Relaxed structures: Mg2Zn3O5

A uniaxial stress strained Mg2Zn3O5 along [100]. Positive strain is tensile. Indices refer to the conventional cell of the ordered crystal (Imm2). On the cubic axes of the simpler crystal in which Mg and Zn aren't told apart, [100] is of the type <110>. The atoms and the rest of the lattice relaxed, so that the only stress is the imposed one.

Mg2Zn3O5 (Imm2), -2% uniaxial strain along [100], relaxed in PBEsol (VASP):
{"group": "Imm2", "cell": {"a": 3.168, "b": 16.033, "c": 4.639}, "sites": [["Mg", "4d", 0, 0.1994, 0.9958], ["O", "2b", 0, 0.5, 0.2507], ["O", "4d", 0, 0.1008, 0.2487], ["O", "4d", 0, 0.2986, 0.2476], ["Zn", "2a", 0, 0, 0.0069], ["Zn", "4d", 0, 0.3996, 0.0041]]}

Mg2Zn3O5 (Imm2), -1% uniaxial strain along [100], relaxed in PBEsol (VASP):
{"group": "Imm2", "cell": {"a": 3.2, "b": 16.059, "c": 4.6}, "sites": [["Mg", "4d", 0, 0.3006, 0.995], ["O", "2a", 0, 0, 0.2517], ["O", "4d", 0, 0.2013, 0.2483], ["O", "4d", 0, 0.3993, 0.2497], ["Zn", "2b", 0, 0.5, 0.006], ["Zn", "4d", 0, 0.1004, 0.0031]]}

Mg2Zn3O5 (Imm2), +1% uniaxial strain along [100], relaxed in PBEsol (VASP):
{"group": "Imm2", "cell": {"a": 3.265, "b": 16.116, "c": 4.518}, "sites": [["Mg", "4d", 0, 0.1993, 0.0067], ["O", "2b", 0, 0.5, 0.7463], ["O", "4d", 0, 0.1007, 0.7483], ["O", "4d", 0, 0.2987, 0.7501], ["Zn", "2a", 0, 0, 0.9959], ["Zn", "4d", 0, 0.3997, 0.9987]]}

Mg2Zn3O5 (Imm2), +2% uniaxial strain along [100], relaxed in PBEsol (VASP):
{"group": "Imm2", "cell": {"a": 3.297, "b": 16.151, "c": 4.474}, "sites": [["Mg", "4d", 0, 0.3007, 0.9924], ["O", "2a", 0, 0, 0.2547], ["O", "4d", 0, 0.2013, 0.2506], ["O", "4d", 0, 0.3994, 0.2527], ["Zn", "2b", 0, 0.5, 0.0033], ["Zn", "4d", 0, 0.1002, 0.0004]]}

Mg2Zn3O5 (Imm2), +2% uniaxial strain along [100], other dimensions held, relaxed in PBEsol (VASP):
{"group": "Imm2", "cell": {"a": 3.297, "b": 16.086, "c": 4.56}, "sites": [["Mg", "4d", 0, 0.1993, 0.9923], ["O", "2b", 0, 0.5, 0.2551], ["O", "4d", 0, 0.1006, 0.2529], ["O", "4d", 0, 0.2988, 0.2508], ["Zn", "2a", 0, 0, 0.003], ["Zn", "4d", 0, 0.3998, 0]]}
